Monoclinic SnPb2GeSe8 from first principles

SnPb2GeSe8 was modelled from Sn3GeSe8 (P2/m; itself made from SnSe2 by substitution) by replacing 66.7% of the Sn by Pb in an ordered pattern.

How was it computed?
Structure relaxed by rVV10 in our DFT code. Also run on that structure: MS0 (VASP). Relaxed separately: r2SCAN+rVV10 (our DFT code).

Computing times, on virtual CPUs of a shared Intel Xeon server
Method | k-points | One run
rVV10 (our DFT code) | 5×8×3 | 3.3 min on 1 CPU
MS0 (VASP) | 5×8×3 | not given
r2SCAN+rVV10 (our DFT code) | 5×8×3 | 79 s on 2 CPUs
HSE06 (our DFT code) | 3×5×2 | 3 min on 2 CPUs
One run is the wall time to compute the 12-atom cell from scratch, at fixed geometry with those k-points, plus any analysis of its bands, orbitals and charges, which differs between methods.

The cell's proportions changed by 43% as it relaxed. A machine-learned potential finds that this structure, once disturbed, distorts and gains at least 34 meV per atom. MS0 is the first meta-GGA “made simple”. The density of states is a broadened average over interpolated bands, and can be 20% or more from the value at the Fermi level itself. The geometry comes from the rVV10 functional, which tends to make lattice constants too large, by up to about 3%.

Where are the atoms?
The crystal is monoclinic, P2/m (No. 10), with a = 7.631 Å, b = 4.286 Å, c = 11.310 Å, β = 107.1°. Its sites are Ge 1a (0, 0, 0); Se 2n (0.117, 1/2, 0.3476), 2m (0.354, 0, 0.1413), 2n (0.093, 1/2, 0.8637), 2m (0.608, 0, 0.3526); Pb 1c (0, 0, 1/2), 1e (1/2, 1/2, 0); Sn 1h (1/2, 1/2, 1/2).

What does the calculation predict?
Property | rVV10 | MS0 | r2SCAN+rVV10
Formation energy (eV/atom) | −0.156 | n/a | −0.178
Volume per atom (Å³) | 29.45 | n/a | 27.17
Density of states within 0.4 eV of E_F (states/eV per atom) | 0.44 | 0.38 | 0.39

It has no band gap in rVV10, and the states at the Fermi level are mainly Se p.

What is known of its stability?
At 0 K, rVV10 finds it unstable, with imaginary vibration at the zone centre (down to 37i cm⁻¹).